Tetragonal FeNb2O6 from first principles

FeNb2O6 was derived from CuTa2O6 (P42/mnm) by replacing Ta by Nb, then replacing Cu by Fe.

Method
The geometry is from HSE06 (our DFT code, 420 eV cutoff) under symmetry constraints. Values from r2SCAN (our DFT code) and the machine-learned potential CHGNet 0.3.0 follow a separate relaxation.

Computing times, on virtual CPUs of a shared AMD EPYC server
Method | k-points | One run
HSE06 (our DFT code) | 5×5×3 | 58 s on 6 CPUs
r2SCAN (our DFT code) | 5×5×3 | 58 s on 1 CPU
r2SCAN+rVV10 (our DFT code) | 5×5×3 | 40 s on 1 CPU
TASK (VASP) | 5×5×3 | not given
HSE12 (our DFT code) | 3×3×2 | 55 s on 2 CPUs
G0W0@r2SCAN (VASP) | 3×3×1 | not given
evGW0@r2SCAN (VASP) | 2×2×1 | not given
CHGNet 0.3.0 | n/a | under 1 s on 1 CPU
PBEsol+DMFT (w2dynamics) | 8×8×4 | not given
One run is the wall time to compute the 18-atom cell from scratch, at fixed geometry with those k-points, plus any analysis of its bands, orbitals and charges, which differs between methods. DMFT's k-points and times are for primitive cells, which can have fewer atoms, and one run covers its bands and all the iterations of its loop.

A machine-learned potential finds that this structure, once disturbed, distorts and gains at least 7 meV per atom. Bulk FeNb2O6 was computed with parallel spins. At its relaxed geometry under PBEsol, one antiparallel start ends about 50 meV per magnetic atom higher, and no other order was tried.

Structure
data_FeNb2O6
_symmetry_space_group_name_H-M 'P42/mnm'
_symmetry_Int_Tables_number 136
_cell_length_a 4.77
_cell_length_b 4.77
_cell_length_c 9.111
_cell_angle_alpha 90
_cell_angle_beta 90
_cell_angle_gamma 90
loop_
_atom_site_label
_atom_site_fract_x
_atom_site_fract_y
_atom_site_fract_z
O1 0.3126 0.3126 0
O2 0.2931 0.2931 0.3203
Fe1 0 0 0
Nb1 0 0 0.33

Stability
At 0 K, PBEsol in our DFT code finds it unstable, with imaginary vibration at the zone centre (down to 164i cm⁻¹).

Properties
Band gap (eV): HSE06 gives 1.77, r2SCAN gives 0.24
Formation energy (eV/atom): HSE06 gives −2.515, r2SCAN gives −2.570
Spin moment per atom (μB): HSE06 gives 0.44, r2SCAN gives 0.44
Volume per atom (Å³): HSE06 gives 11.52, r2SCAN gives 11.50, CHGNet 0.3.0 gives 12.10
Highest TO phonon at Γ (cm⁻¹): CHGNet 0.3.0 gives 767

The hybrid HSE12 in our DFT code disagrees on the band gap, giving 2.34 eV. Dynamical mean-field theory (PBEsol+DMFT in w2dynamics; U = 7.2 eV and J = 0.82 eV on Fe d; a static U of 8 eV on O p) describes the paramagnet at 600 K. Such results depend on U and J, and a gap is typically 0.6 eV off. The paramagnet is an insulator, whose states are 90% Fe d just below the gap and 2% just above. It has a gap of about 1.3 eV and unscreened d moments of up to 3.8 μB.